Relaxed structures: In5AlN6

In In5AlN6, every N atom was replaced by P, As or Sb. Each began in the structure of In5AlN6, and the atoms and the lattice relaxed within its symmetry.

In5AlN6 (R3), relaxed in PBE0:
{"group": "R3", "cell": {"a": 5.993, "c": 16.731}, "sites": [["Al", "3a", 0, 0, 0.1661], ["In", "3a", 0, 0, 0.5043], ["In", "3a", 0, 0, 0.83], ["In", "9b", 0.0005, 0.6585, 0.6664], ["N", "3a", 0, 0, 0.0508], ["N", "3a", 0, 0, 0.3775], ["N", "3a", 0, 0, 0.7015], ["N", "9b", 0.0325, 0.6722, 0.8702]]}

In5AlP6 (R3), relaxed in r2SCAN:
{"group": "R3", "cell": {"a": 7.126, "c": 20.281}, "sites": [["Al", "3a", 0, 0, 0.8341], ["In", "3a", 0, 0, 0.1698], ["In", "3a", 0, 0, 0.4982], ["In", "9b", 0.0054, 0.6715, 0.6679], ["P", "3a", 0, 0, 0.2955], ["P", "3a", 0, 0, 0.6235], ["P", "3a", 0, 0, 0.9528], ["P", "9b", 0.0035, 0.686, 0.7942]]}

In5AlP6 (R3), relaxed in PBE0:
{"group": "R3", "cell": {"a": 7.117, "c": 20.231}, "sites": [["Al", "3a", 0, 0, 0.834], ["In", "3a", 0, 0, 0.1696], ["In", "3a", 0, 0, 0.4983], ["In", "9b", 0.0052, 0.6714, 0.6678], ["P", "3a", 0, 0, 0.2954], ["P", "3a", 0, 0, 0.6237], ["P", "3a", 0, 0, 0.953], ["P", "9b", 0.0033, 0.6853, 0.7942]]}

In5AlAs6 (R3), relaxed in PBE0:
{"group": "R3", "cell": {"a": 7.367, "c": 20.96}, "sites": [["Al", "3a", 0, 0, 0.8341], ["As", "3a", 0, 0, 0.2954], ["As", "3a", 0, 0, 0.6236], ["As", "3a", 0, 0, 0.9533], ["As", "9b", 0.0034, 0.6846, 0.7941], ["In", "3a", 0, 0, 0.1697], ["In", "3a", 0, 0, 0.4982], ["In", "9b", 0.0052, 0.6714, 0.6678]]}

In5AlSb6 (R3), relaxed in PBEsol:
{"group": "R3", "cell": {"a": 7.883, "c": 22.483}, "sites": [["Al", "3a", 0, 0, 0.8342], ["In", "3a", 0, 0, 0.1698], ["In", "3a", 0, 0, 0.4982], ["In", "9b", 0.0047, 0.671, 0.6679], ["Sb", "3a", 0, 0, 0.2952], ["Sb", "3a", 0, 0, 0.6235], ["Sb", "3a", 0, 0, 0.9542], ["Sb", "9b", 0.0033, 0.6816, 0.7937]]}

In5AlSb6 (R3), relaxed in PBE0:
{"group": "R3", "cell": {"a": 7.908, "c": 22.533}, "sites": [["Al", "3a", 0, 0, 0.8342], ["In", "3a", 0, 0, 0.1695], ["In", "3a", 0, 0, 0.4985], ["In", "9b", 0.0044, 0.6707, 0.6679], ["Sb", "3a", 0, 0, 0.295], ["Sb", "3a", 0, 0, 0.6238], ["Sb", "3a", 0, 0, 0.9543], ["Sb", "9b", 0.0029, 0.6815, 0.7937]]}
